Relaxed structures: HgS

A uniaxial stress strained HgS along [110]. Positive strain is tensile. The atoms and the rest of the lattice relaxed, so that the only stress is the imposed one.

HgS (F-43m), relaxed in AM05 (SIESTA):
{"group": "F-43m", "cell": {"a": 5.944}, "sites": [["Hg", "4a", 0, 0, 0], ["S", "4c", 0.25, 0.25, 0.25]]}

HgS (F-43m), +1.2% uniaxial strain along [110], relaxed in r2SCAN (VASP):
{"group": "Imm2", "cell": {"a": 4.205, "b": 4.249, "c": 5.874}, "sites": [["Hg", "2a", 0, 0, 0.0015], ["S", "2b", 0, 0.5, 0.2485]]}

HgS (F-43m), +1.2% uniaxial strain along [110], relaxed in PBEsol (VASP):
{"group": "Imm2", "cell": {"a": 4.17, "b": 4.214, "c": 5.826}, "sites": [["Hg", "2a", 0, 0, 0.9986], ["S", "2b", 0, 0.5, 0.7514]]}

HgS (F-43m), +1.2% uniaxial strain along [110], relaxed in AM05 (SIESTA):
{"group": "Imm2", "cell": {"a": 4.207, "b": 4.253, "c": 5.884}, "sites": [["Hg", "2a", 0, 0, 0.9986], ["S", "2b", 0, 0.5, 0.7514]]}

HgS (F-43m), +2.4% uniaxial strain along [110], relaxed in r2SCAN (VASP):
{"group": "Imm2", "cell": {"a": 4.212, "b": 4.3, "c": 5.81}, "sites": [["Hg", "2a", 0, 0, 0.0029], ["S", "2b", 0, 0.5, 0.2471]]}

HgS (F-43m), +2.4% uniaxial strain along [110], relaxed in PBEsol (VASP):
{"group": "Imm2", "cell": {"a": 4.176, "b": 4.264, "c": 5.764}, "sites": [["Hg", "2a", 0, 0, 0.9972], ["S", "2b", 0, 0.5, 0.7528]]}

HgS (F-43m), +2.4% uniaxial strain along [110], relaxed in AM05 (SIESTA):
{"group": "Imm2", "cell": {"a": 4.213, "b": 4.304, "c": 5.824}, "sites": [["Hg", "2a", 0, 0, 0.0026], ["S", "2b", 0, 0.5, 0.2474]]}

HgS (F-43m), +3.6% uniaxial strain along [110], relaxed in r2SCAN (VASP):
{"group": "Imm2", "cell": {"a": 4.219, "b": 4.35, "c": 5.744}, "sites": [["Hg", "2a", 0, 0, 0.0043], ["S", "2b", 0, 0.5, 0.2457]]}

HgS (F-43m), +3.6% uniaxial strain along [110], relaxed in PBEsol (VASP):
{"group": "Imm2", "cell": {"a": 4.183, "b": 4.314, "c": 5.7}, "sites": [["Hg", "2a", 0, 0, 0.0041], ["S", "2b", 0, 0.5, 0.2459]]}

HgS (F-43m), +3.6% uniaxial strain along [110], relaxed in LDA (GPAW):
{"group": "Imm2", "cell": {"a": 4.137, "b": 4.267, "c": 5.634}, "sites": [["Hg", "2a", 0, 0, 0.9956], ["S", "2b", 0, 0.5, 0.7544]]}

HgS (F-43m), +3.6% uniaxial strain along [110], relaxed in AM05 (SIESTA):
{"group": "Imm2", "cell": {"a": 4.218, "b": 4.354, "c": 5.762}, "sites": [["Hg", "2a", 0, 0, 0.0038], ["S", "2b", 0, 0.5, 0.2462]]}

HgS (F-43m), +3.6% uniaxial strain along [110], other dimensions held, relaxed in r2SCAN (VASP):
{"group": "Imm2", "cell": {"a": 4.199, "b": 4.35, "c": 5.938}, "sites": [["Hg", "2a", 0, 0, 0.9957], ["S", "2b", 0, 0.5, 0.7543]]}

HgS (F-43m), +3.6% uniaxial strain along [110], other dimensions held, relaxed in PBEsol (VASP):
{"group": "Imm2", "cell": {"a": 4.164, "b": 4.314, "c": 5.889}, "sites": [["Hg", "2a", 0, 0, 0.0042], ["S", "2b", 0, 0.5, 0.2458]]}

HgS (F-43m), +3.6% uniaxial strain along [110], other dimensions held, relaxed in AM05 (SIESTA):
{"group": "Imm2", "cell": {"a": 4.203, "b": 4.354, "c": 5.944}, "sites": [["Hg", "2a", 0, 0, 0.0039], ["S", "2b", 0, 0.5, 0.2461]]}
